Pb4SnTeS4 (Cm)

Pb4SnTeS4 was derived from Pb4SnTe5 (C2/m; itself made from PbTe by substitution) by replacing 80% of the Te by S in an ordered pattern.

How was it computed?
The geometry is from PBEsol (VASP, 450 eV cutoff) under symmetry constraints. Values from the machine-learned potential MACE-MPA-0 follow a separate relaxation.

Computing times, on virtual CPUs of a shared server
Method | k-points | One run
PBEsol (VASP) | 6×6×6 | 3.6 min on 4 CPUs
MACE-MPA-0 | n/a | under 1 s on 1 CPU
One run is the wall time to compute the 10-atom cell from scratch, at fixed geometry with those k-points, plus any analysis of its bands, orbitals and charges, which differs between methods.

Spin-orbit coupling is left out of the properties listed below, though the crystal holds Pb and Te. The formation energy's elemental references include the S8 molecule.

Where are the atoms?
{"space_group": "Cm (No. 8)", "abc_angstrom": [13.971, 4.228, 10.394], "angles": [90, 119.32, 90], "sites": [["Sn", "2a", 0.9965, 0, 0.5208], ["S", "2a", 0.0066, 0, 0.0053], ["S", "2a", 0.3964, 0, 0.6044], ["S", "2a", 0.8017, 0, 0.1871], ["S", "2a", 0.1862, 0, 0.7826], ["Te", "2a", 0.595, 0, 0.3997], ["Pb", "2a", 0.3939, 0, 0.0862], ["Pb", "2a", 0.8087, 0, 0.7139], ["Pb", "2a", 0.2126, 0, 0.295], ["Pb", "2a", 0.6023, 0, 0.9049]]}

What does the calculation predict?
Property | Method and value
Band gap (eV) | PBEsol gives 0.22
Formation energy (eV/atom) | PBEsol gives −0.479, MACE-MPA-0 gives −0.476
Volume per atom (Å³) | PBEsol gives 26.76, MACE-MPA-0 gives 28.68

The PBEsol gap is so narrow that the bands may be crossed or inverted.

What is known of its stability?
At 0 K, MACE-MPA-0 finds almost no stiffness against one strain. Its PBEsol energy of mixing from Pb4SnTe5 and Pb4SnS5 in the C2/m structure is +17 meV/atom.